HfTiTaN3 (P-3m1)

This crystal was derived from HfTiNbN3 (P3m1; itself made from TiN by substitution) by replacing Nb by Ta, then rearranging the Ti and Ta atoms into a pattern of space group P-3m1.

How was it computed?
We optimised the atoms and lattice with plane-wave LDA, keeping the symmetry. For comparison we relaxed it with the machine-learned potential MACE-MPA-0 and r2SCAN.

Computing times, on virtual CPUs of a shared Intel Xeon (Granite Rapids) server
Method | k-points | One run
LDA | 12×12×2 | 64 s on 1 CPU
r2SCAN | 12×12×2 | 48 s on 1 CPU
MACE-MPA-0 | n/a | under 1 s on 1 CPU
One run is the wall time to compute the 12-atom cell from scratch, at fixed geometry with those k-points, plus any analysis of its bands, orbitals and charges, which differs between methods.

The density of states is a broadened average over interpolated bands, and can be 20% or more from the value at the Fermi level itself. The k-mesh alone can make changes of about 3% in the density of states, so its trend here is hardly resolved.

Where are the atoms?
Trigonal, P-3m1 (No. 164), with a = 3.064 Å, c = 15.023 Å
N 2c (0, 0, 0.2441), 2d (2/3, 1/3, 0.0869), 2d (1/3, 2/3, 0.4119)
Ti 2d (1/3, 2/3, 0.1668)
Ta 2d (2/3, 1/3, 0.3269)
Hf 1a (0, 0, 0), 1b (0, 0, 1/2)

What does the calculation predict?
Formation energy (eV/atom): LDA gives −1.845, MACE-MPA-0 gives −1.521, r2SCAN gives −1.603
Volume per atom (Å³): LDA gives 10.18, MACE-MPA-0 gives 10.68, r2SCAN gives 10.58
Bulk modulus (GPa): LDA gives 325, MACE-MPA-0 gives 279
Density of states within 0.4 eV of E_F (states/eV per atom): LDA gives 0.38, r2SCAN gives 0.38
Shear modulus (GPa): LDA gives 179, MACE-MPA-0 gives 109
Debye temperature from elasticity (K): LDA gives 586, MACE-MPA-0 gives 463

It has no band gap in LDA, and the states at the Fermi level are mainly Ti d and Ta d.

What is known of its stability?
At 0 K, LDA finds no imaginary vibration at the zone centre, though MACE-MPA-0 finds it unstable, with imaginary vibration in a supercell of 48 atoms (down to 58i cm⁻¹).